Relaxed structures: Ga8Ge

In Ga8Ge, one Ga atom in 24 (next to 8 Ga and 1 Ge) was replaced by Li, Zn or Sn. All runs used one cell of 27 atoms, in which the atoms and the lattice relaxed.

Ga8Ge (C2/m), relaxed in PBEsol:
{"group": "C2/m", "cell": {"a": 2.772, "b": 15.571, "c": 7.549, "beta": 96.31}, "sites": [["Ga", "4g", 0, 0.1702, 0], ["Ga", "4i", 0.1564, 0.5, 0.3311], ["Ga", "8j", 0.1747, 0.3294, 0.3338], ["Ge", "2a", 0, 0, 0]]}

Ga8Ge (C2/m), relaxed in r2SCAN:
{"group": "C2/m", "cell": {"a": 2.719, "b": 15.655, "c": 7.738, "beta": 94.82}, "sites": [["Ga", "4g", 0, 0.1697, 0], ["Ga", "4i", 0.1865, 0.5, 0.3301], ["Ga", "8j", 0.1778, 0.3289, 0.3359], ["Ge", "2a", 0, 0, 0]]}

Ga8Ge (C2/m), relaxed in HSE12s:
{"group": "C2/m", "cell": {"a": 2.791, "b": 15.712, "c": 7.698, "beta": 96.08}, "sites": [["Ga", "4g", 0, 0.1697, 0], ["Ga", "4i", 0.1497, 0.5, 0.327], ["Ga", "8j", 0.1757, 0.3291, 0.3344], ["Ge", "2a", 0, 0, 0]]}

Ga8Ge (C2/m), relaxed in HSE06:
{"group": "C2/m", "cell": {"a": 2.79, "b": 15.71, "c": 7.694, "beta": 96.03}, "sites": [["Ga", "4g", 0, 0.1697, 0], ["Ga", "4i", 0.1489, 0.5, 0.3274], ["Ga", "8j", 0.177, 0.3291, 0.3343], ["Ge", "2a", 0, 0, 0]]}

Li substituting for Ga (next to 8 Ga and 1 Ge) in Ga8Ge (C2/m), 1 in 24, relaxed in PBEsol:
27
Lattice="8.2829 0 -0.2688 -4.2427 0 -7.3034 -4.1414 7.8193 0.1344" pbc="T T T"
Ga -1.467 2.497 -7.391
Ge -0.098 7.647 -7.41
Ga -5.602 4.928 -7.245
Ga 5.446 0.032 -5.061
Ga 2.676 0.163 -5.101
Ga 1.317 5.205 -5.085
Ga -0.094 0.159 -5.022
Ga 2.73 2.805 -5.036
Ga -2.815 2.725 -4.885
Ga -0.079 2.8 -4.935
Ga -1.452 5.289 -4.886
Ga -4.175 5.292 -4.778
Ga 1.355 0.032 -2.6
Ga 4.125 0.163 -2.561
Ga 4.071 2.805 -2.626
Ga 2.693 5.292 -2.615
Ga 1.333 2.725 -2.508
Ga -1.403 2.8 -2.458
Ga -0.03 5.289 -2.507
Ga -1.388 0.159 -2.371
Ga -2.799 5.205 -2.308
Li 5.522 2.375 -0.179
Ga 4.12 4.928 -0.148
Ga -0.015 2.497 -0.002
Ga 1.38 4.912 -0.045
Ge 1.38 7.461 -0.045
Ge -1.383 7.647 0.017

Li substituting for Ga (next to 8 Ga and 1 Ge) in Ga8Ge (C2/m), 1 in 24, relaxed in r2SCAN:
27
Lattice="8.0997 0 -0.746 -3.73 0 -7.3605 -4.0499 7.8868 0.373" pbc="T T T"
Ga -3.728 2.666 -7.347
Ga -5.045 5.218 -7.195
Ge -5.044 7.883 -7.139
Ga 2.912 0.091 -5.472
Ga 3.198 2.734 -5.474
Ga 1.751 5.106 -5.465
Ga 0.429 2.725 -5.213
Ga 0.234 0.055 -5.073
Ga -0.923 5.238 -5.073
Ga -2.235 2.739 -4.961
Ga -3.619 5.23 -4.712
Ga -6.559 7.85 -4.622
Ga 4.158 0.091 -2.883
Ga 3.872 2.734 -2.881
Ga 2.589 5.23 -2.898
Ga 1.205 2.739 -2.649
Ga -1.264 0.055 -2.536
Ga -0.107 5.238 -2.537
Ga -1.459 2.725 -2.396
Ga -2.57 7.85 -2.241
Ga -2.781 5.106 -2.144
Li 5.4 2.579 -0.497
Ga 4.015 5.218 -0.414
Ga 2.698 2.666 -0.263
Ga 1.35 5.121 -0.124
Ge 1.35 7.65 -0.124
Ge -4.086 7.883 0.276

Li substituting for Ga (next to 8 Ga and 1 Ge) in Ga8Ge (C2/m), 1 in 24, relaxed in HSE06:
27
Lattice="8.2618 0 -0.5297 -4.0054 0 -7.4118 -4.1309 7.8901 0.2649" pbc="T T T"
Ge 0.144 7.757 -7.64
Ga -4.013 2.551 -7.376
Ga -5.363 5.038 -7.305
Ga 5.476 0.003 -5.375
Ga 2.719 0.187 -5.392
Ga 2.919 2.818 -5.288
Ga 1.481 5.217 -5.297
Ga -0.055 0.138 -5.204
Ga 0.115 2.801 -5.117
Ga -1.279 5.331 -5.005
Ga -2.604 2.731 -4.94
Ga -4.002 5.315 -4.798
Ga 4.092 2.818 -2.831
Ga 2.75 5.315 -2.79
Ga 1.535 0.003 -2.743
Ga 4.291 0.187 -2.726
Ga 1.352 2.731 -2.648
Ga 0.028 5.331 -2.584
Ga -1.366 2.801 -2.472
Ga -1.196 0.138 -2.385
Ga -2.733 5.217 -2.292
Li 5.508 2.389 -0.353
Ga 4.112 5.038 -0.283
Ga 2.762 2.551 -0.212
Ga 1.377 4.989 -0.088
Ge 1.377 7.53 -0.088
Ge -1.395 7.757 0.052

Zn substituting for Ga (next to 8 Ga and 1 Ge) in Ga8Ge (C2/m), 1 in 24, relaxed in PBEsol:
27
Lattice="8.4111 0 -0.3646 -4.2214 0 -7.1522 -4.2056 7.8096 0.1823" pbc="T T T"
Ga -1.392 2.653 -7.267
Ga -5.612 5.152 -7.08
Ge -8.417 7.801 -6.96
Ga 5.599 0 -5.121
Ga 2.785 2.642 -5.028
Ga 1.391 5.138 -4.966
Ga 0.008 2.645 -4.888
Ga -2.81 2.657 -4.794
Ga -1.409 5.115 -4.83
Ga -1.408 7.78 -4.845
Ga -4.206 5.115 -4.695
Ga -4.224 7.783 -4.73
Ga 4.209 2.642 -2.61
Ga 2.788 5.115 -2.579
Ga 1.394 0 -2.517
Ga 1.392 2.657 -2.48
Ga 2.807 7.783 -2.544
Ga -1.426 2.645 -2.386
Ga -0.008 5.115 -2.444
Ga -0.01 7.78 -2.429
Ga -2.809 5.138 -2.308
Ge 5.607 0.151 -0.243
Zn 5.607 2.758 -0.243
Ga 4.194 5.152 -0.194
Ga 1.402 5.275 -0.061
Ga -0.026 2.653 -0.006
Ge -1.412 7.801 0.051

Zn substituting for Ga (next to 8 Ga and 1 Ge) in Ga8Ge (C2/m), 1 in 24, relaxed in HSE06:
27
Lattice="8.2126 0 -0.5542 -3.9737 0 -7.4556 -4.1063 7.884 0.2771" pbc="T T T"
Ge 0.141 7.864 -7.72
Ga -3.986 2.653 -7.45
Ga -5.338 5.198 -7.355
Ga 5.508 0.003 -5.527
Ga 2.849 2.683 -5.347
Ga 0.114 2.694 -5.162
Ga 1.466 5.19 -5.239
Ga -1.273 5.174 -5.056
Ga -1.338 7.871 -5.09
Ga -2.622 2.69 -4.968
Ga -4.006 5.175 -4.861
Ga -4.08 7.879 -4.921
Ga 4.127 2.683 -2.848
Ga 2.77 5.175 -2.779
Ga 1.469 0.003 -2.668
Ga 1.386 2.69 -2.672
Ga 0.037 5.174 -2.584
Ga 0.102 7.871 -2.55
Ga -1.35 2.694 -2.479
Ga -2.702 5.19 -2.402
Ga -5.369 7.879 -2.165
Ge 5.475 0.086 -0.369
Zn 5.475 2.72 -0.369
Ga 4.102 5.198 -0.286
Ga 2.75 2.653 -0.191
Ga 1.369 5.306 -0.092
Ge -1.377 7.864 0.08

Sn substituting for Ga (next to 8 Ga and 1 Ge) in Ga8Ge (C2/m), 1 in 24, relaxed in PBEsol:
27
Lattice="8.4482 0 -0.1941 -4.3958 0 -7.3501 -4.2241 7.8866 0.097" pbc="T T T"
Ga -0.114 0.002 -4.972
Ga 2.701 0.001 -5.037
Ga 2.728 2.689 -4.97
Ga 1.294 5.178 -4.99
Ga 1.293 7.861 -5.017
Ga -2.93 2.673 -4.898
Ga -0.138 2.689 -4.904
Ga -4.341 5.196 -4.867
Ga -1.52 5.196 -4.932
Ga 4.168 0.001 -2.572
Ga 6.982 0.002 -2.637
Ga 4.14 2.689 -2.639
Ga -1.442 2.689 -2.511
Ga 1.351 2.673 -2.516
Ga -0.06 5.196 -2.483
Ga 2.761 5.196 -2.547
Ga -2.874 5.178 -2.425
Ga -2.873 7.861 -2.398
Ge 2.814 0.056 -0.064
Ga 2.762 2.691 -0.064
Sn 5.632 2.663 -0.129
Ga 4.193 5.321 -0.096
Ge 0.002 0.056 -0.001
Ga 0.054 2.691 -0.001
Ga 1.408 5.133 -0.032
Ga -1.377 5.321 0.031
Ge 1.408 7.737 -0.032
